Relaxed structures: LaYO3

One point defect at a time was put into LaYO3: O vacancy (next to 3 La and 1 Y); Y vacancy; La vacancy. The perfect cell has 30 atoms. Its lattice was held, and the atoms relaxed.

LaYO3 (P21/m), relaxed in LDA (VASP):
{"group": "P2_1/m", "cell": {"a": 5.778, "b": 3.735, "c": 6.575, "beta": 90.57}, "sites": [["La", "2e", 0.2406, 0.75, 0.9015], ["O", "2e", 0.0137, 0.25, 0.7186], ["O", "2e", 0.3396, 0.25, 0.0948], ["O", "2e", 0.361, 0.75, 0.5725], ["Y", "2e", 0.2491, 0.25, 0.4235]]}

A neutral O vacancy (next to 3 La and 1 Y) in LaYO3 (P21/m), 30-atom cell, relaxed in LDA (VASP):
29
Lattice="5.7778 -3.7347 -0.0295 -0.0318 3.7347 6.5746 -5.7778 -7.4694 0.0295" pbc="T T T"
La -1.286 -4.673 0.644
O 1.985 -4.672 0.615
La 4.388 -4.674 0.626
O 1.958 -0.929 0.613
La -1.343 -8.394 0.652
O -0.085 -6.516 1.87
O -0.08 -2.795 1.856
O -0.092 0.906 1.866
Y -4.366 -4.669 2.835
O -2.149 -4.661 2.757
Y 1.433 -4.67 2.778
O 3.678 -4.678 2.799
Y 1.428 -0.931 2.771
O 3.684 -0.931 2.785
O 2.075 -2.799 3.744
O -3.715 -6.535 3.786
Y -1.47 -6.523 3.785
O -3.723 -2.802 3.791
Y -1.47 -2.811 3.798
Y 4.321 -2.802 3.771
O 0.016 -8.414 4.742
O 0.032 -4.643 4.699
O 0.044 -0.949 4.737
La -4.411 -2.83 5.947
La 1.384 -2.777 5.896
O 3.742 -2.838 5.949
La 1.389 0.938 5.928
O -1.983 -6.528 5.961
O -2.043 -2.771 5.977

A neutral La vacancy in LaYO3 (P21/m), 30-atom cell, spin-polarized, relaxed in LDA (VASP):
29
Lattice="5.7778 -3.7347 -0.0295 -0.0318 3.7347 6.5746 -5.7778 -7.4694 0.0295" pbc="T T T"
O -3.725 -8.304 0.643
O 1.232 -8.339 0.649
La 4.355 -4.753 0.553
O 1.954 -4.648 0.593
La -1.299 -8.393 0.694
O 0.142 -2.642 1.941
O 0.018 -6.551 2.016
O -0.063 0.795 1.956
O -2.1 -4.771 2.745
Y 1.351 -4.72 2.702
O 3.625 -4.723 2.737
O 3.739 -0.983 2.849
Y 1.478 -0.883 2.763
Y -4.329 -4.7 2.858
Y -1.418 -2.903 3.657
O -3.63 -2.836 3.742
Y 4.297 -2.93 3.773
O 1.974 -2.835 3.772
Y -1.401 -6.552 3.872
O -3.654 -6.51 3.869
O 0.039 -4.784 4.577
O 0.123 -0.778 4.609
O -5.637 -4.582 4.85
O -1.765 -2.909 5.819
O 3.525 -2.686 5.796
La 1.108 -2.654 5.942
La -4.158 -2.708 5.95
O 3.785 0.923 6.019
La 1.353 0.987 6.018
